Cu6TiIn (P21/m)

This crystal was built from Cu3Al (Pmmn) by replacing Al by In, then replacing In by Ti, then making a 2 + 2 superlattice of Ti and In (010) planes.

r2SCAN: meta-GGA DFT (our DFT code), gave the structure
HSE06: hybrid DFT (our DFT code), relaxed for itself
PET-OMAD-S: machine-learned potential, relaxed for itself
HISS: hybrid DFT (our DFT code), at the r2SCAN geometry

Computing times, on virtual CPUs of a shared AMD EPYC server
Method | k-points | One run
r2SCAN (our DFT code) | 8×7×3 | 2.1 min on 2 CPUs
r2SCAN (GPAW) | 8×7×3 | not given
r2SCAN+SOC (our DFT code) | 8×7×3 | 5.5 min on 8 CPUs
HISS (our DFT code) | 8×7×3 | 2.4 min on 12 CPUs
HSE06 (our DFT code) | 8×7×3 | 4.4 min on 12 CPUs
PET-OMAD-S | n/a | under 1 s on 1 CPU
One run is the wall time to compute the 16-atom cell from scratch, at fixed geometry with those k-points, plus any analysis of its bands, orbitals and charges, which differs between methods.

HSE06 tends to make a metal's bands too wide and its moments too large, so a GGA is often nearer to measurement. HISS tends to make a metal's bands too wide and its moments too large, so a GGA is often nearer to measurement. HISS is a doubly range-separated hybrid on PBE, with exact exchange only at middle range. The density of states is a broadened average over interpolated bands, and can be 20% or more from the value at the Fermi level itself.

The crystal is monoclinic, P21/m (No. 11), with a = 4.564 Å, b = 4.324 Å, c = 10.684 Å, β = 90.3°. Its sites are In 2e (0.163, 3/4, 0.3710); Ti 2e (0.849, 1/4, 0.1184); Cu 2e (0.812, 1/4, 0.3705), 2e (0.182, 3/4, 0.1213), 2e (0.342, 1/4, 0.4985), 2e (0.661, 3/4, 0.0012), 2e (0.352, 1/4, 0.2414), 2e (0.330, 1/4, 0.7595).

At 0 K, PET-OMAD-S finds no imaginary vibration in a supercell of 64 atoms.

Method | Formation energy (eV/atom) | Volume per atom (Å³) | Bulk modulus (GPa) | Density of states within 0.4 eV of E_F (states/eV per atom)
r2SCAN | −0.048 | 13.18 | n/a | 0.38
HSE06 | −0.033 | 13.55 | n/a | 0.32
PET-OMAD-S | −0.051 | 13.00 | 134 | n/a
HISS | n/a | n/a | n/a | 0.30

It has no band gap in r2SCAN. It has none in HISS or HSE06 either.